Relaxed structures: TaMnB4

In TaMnB4, the spins of the Mn atoms were started parallel, alternating in sign from one plane of Mn to the next, or absent. The atoms, the lattice and the sizes of the moments relaxed in each state.

TaMnB4 (P63mc), spins alternating (0001) planes, relaxed in PBEsol (GPAW):
{"group": "P6_3mc", "cell": {"a": 2.99, "c": 13.403}, "sites": [["B", "2a", 0, 0, 0.2409], ["B", "2b", "1/3", "2/3", 0.5329], ["B", "2b", "1/3", "2/3", 0.7379], ["B", "2b", "1/3", "2/3", 0.987], ["Mn", "2b", "1/3", "2/3", 0.1386], ["Ta", "2b", "1/3", "2/3", 0.3627]]}

TaMnB4 (P63mc), no spin, relaxed in PBEsol (GPAW):
{"group": "P6_3mc", "cell": {"a": 2.987, "c": 13.356}, "sites": [["B", "2a", 0, 0, 0.2407], ["B", "2b", "1/3", "2/3", 0.5334], ["B", "2b", "1/3", "2/3", 0.737], ["B", "2b", "1/3", "2/3", 0.987], ["Mn", "2b", "1/3", "2/3", 0.139], ["Ta", "2b", "1/3", "2/3", 0.3628]]}
